Relaxed structures: Co3NiSi4

Biaxial strain was applied to Co3NiSi4 in the (100) plane. Positive strain is tensile. The atoms and the rest of the lattice relaxed, so that the only stress is the imposed one.

Co3NiSi4 (P21), relaxed in PBE (GPAW):
{"group": "P2_1", "cell": {"a": 4.453, "b": 4.459, "c": 8.921, "beta": 90.19}, "sites": [["Co", "2a", 0.1037, 0.3549, 0.1744], ["Co", "2a", 0.1081, 0.3508, 0.6778], ["Co", "2a", 0.3934, 0.1474, 0.4267], ["Ni", "2a", 0.403, 0.1448, 0.9274], ["Si", "2a", 0.0894, 0.8465, 0.0789], ["Si", "2a", 0.0945, 0.8426, 0.5785], ["Si", "2a", 0.3996, 0.6564, 0.3323], ["Si", "2a", 0.4087, 0.6567, 0.8225]]}

Co3NiSi4 (P21), +1.5% biaxial strain in the (100) plane, relaxed in PBE (GPAW):
{"group": "P2_1", "cell": {"a": 4.398, "b": 4.525, "c": 9.055, "beta": 90.17}, "sites": [["Co", "2a", 0.1043, 0.3562, 0.1744], ["Co", "2a", 0.1086, 0.3513, 0.6781], ["Co", "2a", 0.3928, 0.1467, 0.4269], ["Ni", "2a", 0.4013, 0.1434, 0.9275], ["Si", "2a", 0.0905, 0.8465, 0.0796], ["Si", "2a", 0.0956, 0.8425, 0.5791], ["Si", "2a", 0.3991, 0.6562, 0.3331], ["Si", "2a", 0.408, 0.6572, 0.8226]]}

Co3NiSi4 (P21), +3% biaxial strain in the (100) plane, relaxed in PBE (GPAW):
{"group": "P2_1", "cell": {"a": 4.351, "b": 4.592, "c": 9.189, "beta": 90.14}, "sites": [["Co", "2a", 0.1053, 0.3578, 0.1748], ["Co", "2a", 0.1095, 0.3521, 0.6786], ["Co", "2a", 0.3919, 0.1457, 0.4274], ["Ni", "2a", 0.3992, 0.1417, 0.9281], ["Si", "2a", 0.0917, 0.8461, 0.0804], ["Si", "2a", 0.0968, 0.8421, 0.5795], ["Si", "2a", 0.3986, 0.6563, 0.3338], ["Si", "2a", 0.407, 0.6582, 0.8225]]}

Co3NiSi4 (P21), +4.5% biaxial strain in the (100) plane, relaxed in PBE (GPAW):
{"group": "P2_1", "cell": {"a": 4.309, "b": 4.659, "c": 9.323, "beta": 90.1}, "sites": [["Co", "2a", 0.1067, 0.36, 0.1759], ["Co", "2a", 0.1107, 0.3534, 0.6795], ["Co", "2a", 0.3908, 0.1443, 0.4282], ["Ni", "2a", 0.397, 0.1391, 0.9296], ["Si", "2a", 0.0929, 0.8451, 0.0811], ["Si", "2a", 0.0979, 0.8414, 0.5798], ["Si", "2a", 0.398, 0.6568, 0.3344], ["Si", "2a", 0.4059, 0.6599, 0.8222]]}

Co3NiSi4 (P21), +4.5% biaxial strain in the (100) plane, other dimensions held, relaxed in PBE (GPAW):
{"group": "P2_1", "cell": {"a": 4.453, "b": 4.659, "c": 9.323, "beta": 90.2}, "sites": [["Co", "2a", 0.1089, 0.3614, 0.1774], ["Co", "2a", 0.1135, 0.3556, 0.6809], ["Co", "2a", 0.3883, 0.143, 0.4294], ["Ni", "2a", 0.3958, 0.1366, 0.9314], ["Si", "2a", 0.0905, 0.8425, 0.0809], ["Si", "2a", 0.0964, 0.8398, 0.5799], ["Si", "2a", 0.3984, 0.6593, 0.3346], ["Si", "2a", 0.4078, 0.6618, 0.8219]]}
